Relaxed structures: ZrB2

The amount of Na in ZrB2 was varied, by putting it in place of one Zr atom in cells of 54, 24 and 12 atoms. In each cell the atoms and the lattice relaxed.

ZrB2 (P6/mmm), relaxed in WC (GPAW):
{"group": "P6/mmm", "cell": {"a": 3.154, "c": 3.509}, "sites": [["B", "2d", "1/3", "2/3", 0.5], ["Zr", "1a", 0, 0, 0]]}

Na substituting for Zr in ZrB2 (P6/mmm), 5.56% Na, relaxed in r2SCAN (VASP):
{"group": "R-3m", "cell": {"a": 9.499, "c": 21.353}, "sites": [["B", "18h", 0.1106, 0.5553, 0.4169], ["B", "18h", 0.1107, 0.5554, 0.2497], ["B", "18h", 0.1108, 0.5554, 0.9167], ["B", "18h", 0.1109, 0.2218, 0.9162], ["B", "18h", 0.1109, 0.2218, 0.0839], ["B", "18h", 0.111, 0.5555, 0.0833], ["Na", "3a", 0, 0, 0], ["Zr", "3b", 0, 0, 0.5], ["Zr", "6c", 0, 0, 0.1673], ["Zr", "6c", 0, 0, 0.3333], ["Zr", "18f", 0, 0.3311, 0], ["Zr", "18g", 0, 0.3335, 0.5]]}

Na substituting for Zr in ZrB2 (P6/mmm), 5.56% Na, relaxed in PBEsol (VASP):
{"group": "R-3m", "cell": {"a": 9.464, "c": 21.1}, "sites": [["B", "18h", 0.1105, 0.5553, 0.4169], ["B", "18h", 0.1107, 0.5554, 0.2497], ["B", "18h", 0.1108, 0.5554, 0.9167], ["B", "18h", 0.111, 0.222, 0.916], ["B", "18h", 0.111, 0.222, 0.0841], ["B", "18h", 0.111, 0.5555, 0.0833], ["Na", "3a", 0, 0, 0], ["Zr", "3b", 0, 0, 0.5], ["Zr", "6c", 0, 0, 0.1673], ["Zr", "6c", 0, 0, 0.3333], ["Zr", "18f", 0, 0.3314, 0], ["Zr", "18g", 0, 0.3334, 0.5]]}

Na substituting for Zr in ZrB2 (P6/mmm), 5.56% Na, relaxed in SOGGA (VASP):
{"group": "R-3m", "cell": {"a": 9.459, "c": 21.007}, "sites": [["B", "18h", 0.1105, 0.5552, 0.4169], ["B", "18h", 0.1107, 0.5553, 0.2497], ["B", "18h", 0.1108, 0.5554, 0.9167], ["B", "18h", 0.111, 0.2219, 0.916], ["B", "18h", 0.111, 0.222, 0.084], ["B", "18h", 0.111, 0.5555, 0.0833], ["Na", "3a", 0, 0, 0], ["Zr", "3b", 0, 0, 0.5], ["Zr", "6c", 0, 0, 0.1674], ["Zr", "6c", 0, 0, 0.3333], ["Zr", "18f", 0, 0.3315, 0], ["Zr", "18g", 0, 0.3334, 0.5]]}

Na substituting for Zr in ZrB2 (P6/mmm), 12.5% Na, relaxed in r2SCAN (VASP):
{"group": "P6/mmm", "cell": {"a": 6.325, "c": 7.152}, "sites": [["B", "4h", "1/3", "2/3", 0.2534], ["B", "12o", 0.1672, 0.3344, 0.252], ["Na", "1a", 0, 0, 0], ["Zr", "1b", 0, 0, 0.5], ["Zr", "3f", 0, 0.5, 0], ["Zr", "3g", 0, 0.5, 0.5]]}

Na substituting for Zr in ZrB2 (P6/mmm), 12.5% Na, relaxed in PBEsol (VASP):
{"group": "P6/mmm", "cell": {"a": 6.302, "c": 7.07}, "sites": [["B", "4h", "1/3", "2/3", 0.2529], ["B", "12o", 0.1673, 0.3346, 0.2524], ["Na", "1a", 0, 0, 0], ["Zr", "1b", 0, 0, 0.5], ["Zr", "3f", 0, 0.5, 0], ["Zr", "3g", 0, 0.5, 0.5]]}

Na substituting for Zr in ZrB2 (P6/mmm), 12.5% Na, relaxed in SOGGA (VASP):
{"group": "P6/mmm", "cell": {"a": 6.298, "c": 7.04}, "sites": [["B", "4h", "1/3", "2/3", 0.2528], ["B", "12o", 0.1673, 0.3345, 0.2523], ["Na", "1a", 0, 0, 0], ["Zr", "1b", 0, 0, 0.5], ["Zr", "3f", 0, 0.5, 0], ["Zr", "3g", 0, 0.5, 0.5]]}

Na substituting for Zr in ZrB2 (P6/mmm), 25% Na, relaxed in r2SCAN (VASP):
{"group": "Fmmm", "cell": {"a": 6.319, "b": 7.181, "c": 10.951}, "sites": [["B", "16j", 0.25, 0.25, 0.084], ["B", "16m", 0, 0.2498, 0.3326], ["Na", "4a", 0, 0, 0], ["Zr", "4b", 0, 0, 0.5], ["Zr", "8d", 0.25, 0, 0.25]]}

Na substituting for Zr in ZrB2 (P6/mmm), 25% Na, relaxed in PBEsol (VASP):
{"group": "Fmmm", "cell": {"a": 6.295, "b": 7.107, "c": 10.904}, "sites": [["B", "16j", 0.25, 0.25, 0.0839], ["B", "16m", 0, 0.2488, 0.3325], ["Na", "4a", 0, 0, 0], ["Zr", "4b", 0, 0, 0.5], ["Zr", "8d", 0.25, 0, 0.25]]}

Na substituting for Zr in ZrB2 (P6/mmm), 25% Na, relaxed in WC (GPAW):
{"group": "Fmmm", "cell": {"a": 6.292, "b": 7.11, "c": 10.897}, "sites": [["B", "16j", 0.25, 0.25, 0.084], ["B", "16m", 0, 0.2488, 0.3325], ["Na", "4a", 0, 0, 0], ["Zr", "4b", 0, 0, 0.5], ["Zr", "8d", 0.25, 0, 0.25]]}

Na substituting for Zr in ZrB2 (P6/mmm), 25% Na, relaxed in SOGGA (VASP):
{"group": "Fmmm", "cell": {"a": 6.292, "b": 7.076, "c": 10.899}, "sites": [["B", "16j", 0.25, 0.25, 0.0839], ["B", "16m", 0, 0.2487, 0.3325], ["Na", "4a", 0, 0, 0], ["Zr", "4b", 0, 0, 0.5], ["Zr", "8d", 0.25, 0, 0.25]]}
